Relaxed structures: CdGeO3

In CdGeO3, a fraction x of the Cd atoms was replaced by Mg. Every composition used one cell of 10 atoms with 2 of these sites, and the atoms and the lattice relaxed.

CdGeO3 (R-3), relaxed in LDA (ABINIT):
{"group": "R-3", "cell": {"a": 5.073, "c": 14.767}, "sites": [["Cd", "6c", 0, 0, 0.3668], ["Ge", "6c", 0, 0, 0.159], ["O", "18f", 0.0114, 0.393, 0.4281]]}

MgCdGe2O6 (R3), relaxed in PBEsol (VASP):
{"group": "R3", "cell": {"a": 5.061, "c": 14.278}, "sites": [["Cd", "3a", 0, 0, 0.3708], ["Ge", "3a", 0, 0, 0.1578], ["Ge", "3a", 0, 0, 0.8445], ["Mg", "3a", 0, 0, 0.6406], ["O", "9b", 0.0151, 0.4093, 0.4228], ["O", "9b", 0.0304, 0.6839, 0.906]]}

MgCdGe2O6 (R3), relaxed in LDA (ABINIT):
{"group": "R3", "cell": {"a": 5.005, "c": 14.084}, "sites": [["Cd", "3a", 0, 0, 0.3706], ["Ge", "3a", 0, 0, 0.1576], ["Ge", "3a", 0, 0, 0.8448], ["Mg", "3a", 0, 0, 0.6409], ["O", "9b", 0.0154, 0.4079, 0.4226], ["O", "9b", 0.0306, 0.6836, 0.9061]]}
